Computed properties of Nb4TeS5 (Cm)

This crystal was modelled from Nb2Te3 (C2/m) by replacing 83.3% of the Te by S in an ordered pattern.

How was it computed?
We optimised the atoms and lattice with plane-wave PBEsol in GPAW, keeping the symmetry.

Computing times, on virtual CPUs of a shared Intel Xeon server
Method | k-points | One run
PBEsol (GPAW) | 9×9×9 | 6.4 min on 8 CPUs
r2SCAN (VASP) | 9×9×9 | not given
SCAN+rVV10 (VASP) | 9×9×9 | not given
One run is the wall time to compute the 10-atom cell from scratch, at fixed geometry with those k-points, plus any analysis of its bands, orbitals and charges, which differs between methods.

The formation energy's elemental references include the S8 molecule. The density of states is a broadened average over interpolated bands, and can be 20% or more from the value at the Fermi level itself.

Where are the atoms?
The crystal is monoclinic (Cm). Its primitive cell in extended XYZ format, in Å:
10
Lattice="0 -3.4266 0 -6.7294 1.7133 0.1803 -1.341 1.7133 -7.8739" pbc="T T T"
Nb -1.337 -1.713 -4.815
Nb -6.782 1.713 -2.726
Nb -5.217 0 -6.738
Nb -2.704 0 -0.961
S -4.45 -1.713 -1.287
S -3.501 1.713 -6.406
S -5.67 0 -4.12
S -2.462 0 -3.5
S -0.864 -1.713 -1.231
Te -7.365 1.713 -6.683

What does the calculation predict?
Property | PBEsol
Formation energy (eV/atom) | −1.038
Volume per atom (Å³) | 18.24
Density of states within 0.4 eV of E_F (states/eV per atom) | 0.54

It has no band gap in PBEsol, and the states at the Fermi level are mainly Nb d. The machine-learned potential MACE-MPA-0 has no result, as it relaxes the crystal to another structure.

What is known of its stability?
Its PBEsol energy of mixing from Nb2Te3 and Nb2S3 in the C2/m structure is +71 meV/atom.